Relaxed structures: Zr4SnC2Sb

Films of Zr4SnC2Sb with (11-20) faces were cut to different thicknesses. Each has the bulk's composition, and bare surfaces. Indices refer to the conventional cell of the ordered crystal (P-6m2). The in-plane lattice was held at the bulk's, and all atoms relaxed.

Zr4SnC2Sb (P-6m2), relaxed in r2SCAN+SOC:
{"group": "P-6m2", "cell": {"a": 3.418, "c": 14.275}, "sites": [["C", "2i", "2/3", "1/3", 0.2539], ["Sb", "1d", "1/3", "2/3", 0.5], ["Sn", "1a", 0, 0, 0], ["Zr", "2g", 0, 0, 0.3405], ["Zr", "2h", "1/3", "2/3", 0.1678]]}

The (11-20) surface of Zr4SnC2Sb (P-6m2), 5.1 Å film, relaxed in r2SCAN:
24
Lattice="14.2855 0 0 0 5.9193 0 0 0 16.3719" pbc="T T F"
Sb 7.143 1.394 6.083
Zr 4.781 3.075 6.497
Zr 9.504 3.075 6.497
Zr 2.565 0.864 6.59
Zr 11.721 0.864 6.59
Sn 0 2.553 6.648
C 3.726 4.96 6.684
C 10.56 4.96 6.684
Zr 5.089 0.01 8.186
Zr 9.197 0.01 8.186
C 3.737 1.977 8.186
C 10.548 1.977 8.186
Sb 7.143 3.818 8.186
Zr 2.391 3.992 8.186
Zr 11.895 3.992 8.186
Sn 0 5.847 8.186
Sn 0 2.553 9.724
C 3.726 4.96 9.688
C 10.56 4.96 9.688
Zr 2.565 0.864 9.782
Zr 11.721 0.864 9.782
Zr 4.781 3.075 9.875
Zr 9.504 3.075 9.875
Sb 7.143 1.394 10.289

The (11-20) surface of Zr4SnC2Sb (P-6m2), 5.1 Å film, relaxed in PBEsol:
24
Lattice="14.2524 0 0 0 5.8402 0 0 0 16.3719" pbc="T T F"
Sb 7.126 1.346 6.169
Zr 4.772 3.026 6.525
Zr 9.48 3.026 6.525
Zr 2.54 0.856 6.616
Zr 11.712 0.856 6.616
Sn 0 2.562 6.661
C 3.71 4.894 6.681
C 10.543 4.894 6.681
Zr 5.06 0.024 8.186
Zr 9.193 0.024 8.186
C 3.713 1.949 8.186
C 10.539 1.949 8.186
Sb 7.126 3.77 8.186
Zr 2.398 3.925 8.186
Zr 11.854 3.925 8.186
Sn 0 5.756 8.186
Sn 0 2.562 9.711
C 3.71 4.894 9.691
C 10.543 4.894 9.691
Zr 2.54 0.856 9.756
Zr 11.712 0.856 9.756
Zr 4.772 3.026 9.847
Zr 9.48 3.026 9.847
Sb 7.126 1.346 10.203

The (11-20) surface of Zr4SnC2Sb (P-6m2), 6.7 Å film, relaxed in r2SCAN:
32
Lattice="14.2855 0 0 0 5.9193 0 0 0 18.0579" pbc="T T F"
Sb 7.143 1.359 6.115
Zr 4.748 3.079 6.441
Zr 9.537 3.079 6.441
Zr 2.523 0.845 6.564
Zr 11.763 0.845 6.564
C 3.689 4.954 6.693
C 10.596 4.954 6.693
Sn 0 2.648 6.926
Sb 7.143 3.867 7.934
Sn 0 5.727 7.89
Zr 5.023 0.042 8.131
Zr 9.262 0.042 8.131
C 3.745 2.01 8.118
C 10.54 2.01 8.118
Zr 2.459 3.973 8.261
Zr 11.826 3.973 8.261
Zr 2.459 1.013 9.797
Zr 11.826 1.013 9.797
Zr 5.023 3.001 9.926
Zr 9.262 3.001 9.926
C 3.745 4.97 9.94
C 10.54 4.97 9.94
Sb 7.143 0.908 10.124
Sn 0 2.768 10.168
Sn 0 5.608 11.132
C 3.689 1.994 11.365
C 10.596 1.994 11.365
Zr 2.523 3.805 11.493
Zr 11.763 3.805 11.493
Zr 4.748 0.12 11.617
Zr 9.537 0.12 11.617
Sb 7.143 4.319 11.943

The (11-20) surface of Zr4SnC2Sb (P-6m2), 6.7 Å film, relaxed in PBEsol:
32
Lattice="14.2524 0 0 0 5.8402 0 0 0 18.0579" pbc="T T F"
Sb 7.126 1.305 6.205
Zr 4.753 3.034 6.49
Zr 9.499 3.034 6.49
Zr 2.51 0.844 6.602
Zr 11.742 0.844 6.602
C 3.67 4.887 6.696
C 10.583 4.887 6.696
Sn 0 2.643 6.916
Sn 0 5.659 7.928
Sb 7.126 3.832 7.97
C 3.722 1.98 8.136
C 10.53 1.98 8.136
Zr 4.99 0.039 8.156
Zr 9.263 0.039 8.156
Zr 2.451 3.911 8.263
Zr 11.801 3.911 8.263
Zr 2.451 0.991 9.794
Zr 11.801 0.991 9.794
Zr 4.99 2.959 9.902
Zr 9.263 2.959 9.902
C 3.722 4.9 9.921
C 10.53 4.9 9.921
Sb 7.126 0.912 10.088
Sn 0 2.738 10.13
Sn 0 5.563 11.142
C 3.67 1.967 11.362
C 10.583 1.967 11.362
Zr 2.51 3.764 11.456
Zr 11.742 3.764 11.456
Zr 4.753 0.114 11.568
Zr 9.499 0.114 11.568
Sb 7.126 4.225 11.853

The (11-20) surface of Zr4SnC2Sb (P-6m2), 8.4 Å film, relaxed in r2SCAN:
40
Lattice="14.2855 0 0 0 5.9193 0 0 0 19.7438" pbc="T T F"
Sb 7.143 1.464 6.005
Zr 4.705 3.066 6.445
Zr 9.58 3.066 6.445
Zr 2.457 0.865 6.571
Zr 11.829 0.865 6.571
Sn 0 2.681 6.557
C 3.639 4.948 6.67
C 10.646 4.948 6.67
Sb 7.143 3.874 7.919
Zr 4.983 0.012 8.097
Zr 9.302 0.012 8.097
C 3.688 1.968 8.126
C 10.598 1.968 8.126
Sn 0 5.889 8.084
Zr 2.386 3.955 8.192
Zr 11.899 3.955 8.192
Sb 7.143 0.936 9.872
Zr 2.478 0.96 9.872
Zr 11.808 0.96 9.872
Sn 0 2.806 9.872
Zr 4.917 2.957 9.872
Zr 9.369 2.957 9.872
C 3.714 4.938 9.872
C 10.572 4.938 9.872
Zr 4.983 0.012 11.647
Zr 9.302 0.012 11.647
C 3.688 1.968 11.618
C 10.598 1.968 11.618
Zr 2.386 3.955 11.552
Zr 11.899 3.955 11.552
Sn 0 5.889 11.66
Sb 7.143 3.874 11.825
C 3.639 4.948 13.073
C 10.646 4.948 13.073
Zr 2.457 0.865 13.173
Zr 11.829 0.865 13.173
Sn 0 2.681 13.187
Zr 4.705 3.066 13.298
Zr 9.58 3.066 13.298
Sb 7.143 1.464 13.739

The (11-20) surface of Zr4SnC2Sb (P-6m2), 8.4 Å film, relaxed in PBEsol:
40
Lattice="14.2524 0 0 0 5.8402 0 0 0 19.7438" pbc="T T F"
Sb 7.126 1.379 6.114
Zr 4.717 3.014 6.505
Zr 9.535 3.014 6.505
Zr 2.447 0.857 6.612
Zr 11.806 0.857 6.612
Sn 0 2.677 6.598
C 3.633 4.881 6.691
C 10.62 4.881 6.691
Sb 7.126 3.835 7.963
Zr 4.962 0.019 8.125
Zr 9.29 0.019 8.125
Sn 0 5.799 8.105
C 3.665 1.944 8.152
C 10.588 1.944 8.152
Zr 2.387 3.898 8.208
Zr 11.865 3.898 8.208
Sb 7.126 0.939 9.872
Zr 2.458 0.951 9.872
Zr 11.794 0.951 9.872
Sn 0 2.802 9.872
Zr 4.895 2.923 9.872
Zr 9.357 2.923 9.872
C 3.693 4.874 9.872
C 10.559 4.874 9.872
Zr 2.387 3.898 11.536
Zr 11.865 3.898 11.536
Zr 4.962 0.019 11.619
Zr 9.29 0.019 11.619
C 3.665 1.944 11.592
C 10.588 1.944 11.592
Sn 0 5.799 11.639
Sb 7.126 3.835 11.78
Zr 2.447 0.857 13.132
Zr 11.806 0.857 13.132
Sn 0 2.677 13.145
C 3.633 4.881 13.053
C 10.62 4.881 13.053
Zr 4.717 3.014 13.239
Zr 9.535 3.014 13.239
Sb 7.126 1.379 13.63

The (11-20) surface of Zr4SnC2Sb (P-6m2), 8.4 Å film, relaxed in r2SCAN+SOC:
40
Lattice="14.2744 0 0 0 5.9206 0 0 0 19.7438" pbc="T T F"
Sb 7.137 1.461 6.003
Zr 4.703 3.067 6.446
Zr 9.571 3.067 6.446
Zr 2.455 0.865 6.569
Zr 11.819 0.865 6.569
Sn 0 2.68 6.556
C 3.636 4.949 6.67
C 10.638 4.949 6.67
Sb 7.137 3.877 7.92
Zr 4.98 0.012 8.097
Zr 9.295 0.012 8.097
C 3.684 1.969 8.125
C 10.59 1.969 8.125
Sn 0 5.891 8.082
Zr 2.383 3.956 8.191
Zr 11.891 3.956 8.191
Sb 7.137 0.938 9.872
Zr 2.475 0.96 9.872
Zr 11.8 0.96 9.872
Sn 0 2.805 9.872
Zr 4.913 2.958 9.872
Zr 9.361 2.958 9.872
C 3.71 4.939 9.872
C 10.564 4.939 9.872
Zr 4.98 0.012 11.647
Zr 9.295 0.012 11.647
C 3.684 1.969 11.618
C 10.59 1.969 11.618
Zr 2.383 3.956 11.552
Zr 11.891 3.956 11.552
Sn 0 5.891 11.662
Sb 7.137 3.877 11.823
C 3.636 4.949 13.074
C 10.638 4.949 13.074
Zr 2.455 0.865 13.175
Zr 11.819 0.865 13.175
Sn 0 2.68 13.188
Zr 4.703 3.067 13.298
Zr 9.571 3.067 13.298
Sb 7.137 1.461 13.741
